Computed properties of HfVMoSi6 (P2)

HfVMoSi6 was derived from TaVMoSi6 (P2; itself made from TaSi2 by substitution) by replacing Ta by Hf.

VASP relaxed the cell in PBE, with PBE PAW potentials (Si, V_sv, Mo_sv, Hf_pv), a 500 eV cutoff, Gaussian smearing of 0.1 eV. A copy was also relaxed with the machine-learned potential PET-MAD-S 1.6.

Computing times, on virtual CPUs of a shared server
Method | k-points | One run
PBE (VASP) | 8×5×7 | not given
MS2 (GPAW) | 8×5×7 | 2.8 min on 8 CPUs
PET-MAD-S 1.6 | n/a | under 1 s on 1 CPU
One run is the wall time to compute the 9-atom cell from scratch, at fixed geometry with those k-points, plus any analysis of its bands, orbitals and charges, which differs between methods.

The density of states is a broadened average over interpolated bands, and can be 20% or more from the value at the Fermi level itself.

Monoclinic, P2 (No. 3), with a = 4.727 Å, b = 6.523 Å, c = 4.751 Å, β = 119.2°
Si 2e (0.152, 0.994, 0.318), 2e (0.327, 0.675, 0.154), 2e (0.839, 0.331, 0.154)
V 1c (1/2, 0.003, 0)
Mo 1b (0, 0.664, 1/2)
Hf 1d (1/2, 0.333, 1/2)

Formation energy (eV/atom): PBE gives −0.448, PET-MAD-S 1.6 gives −0.399
Volume per atom (Å³): PBE gives 14.20, PET-MAD-S 1.6 gives 13.84
Bulk modulus (GPa): PET-MAD-S 1.6 gives 162
Density of states at E_F (states/eV per atom): PBE gives 0.35

It has no band gap in PBE, and the states at the Fermi level are mainly V d and Mo d.

At 0 K, PET-MAD-S 1.6 finds no imaginary vibration in a supercell of 72 atoms.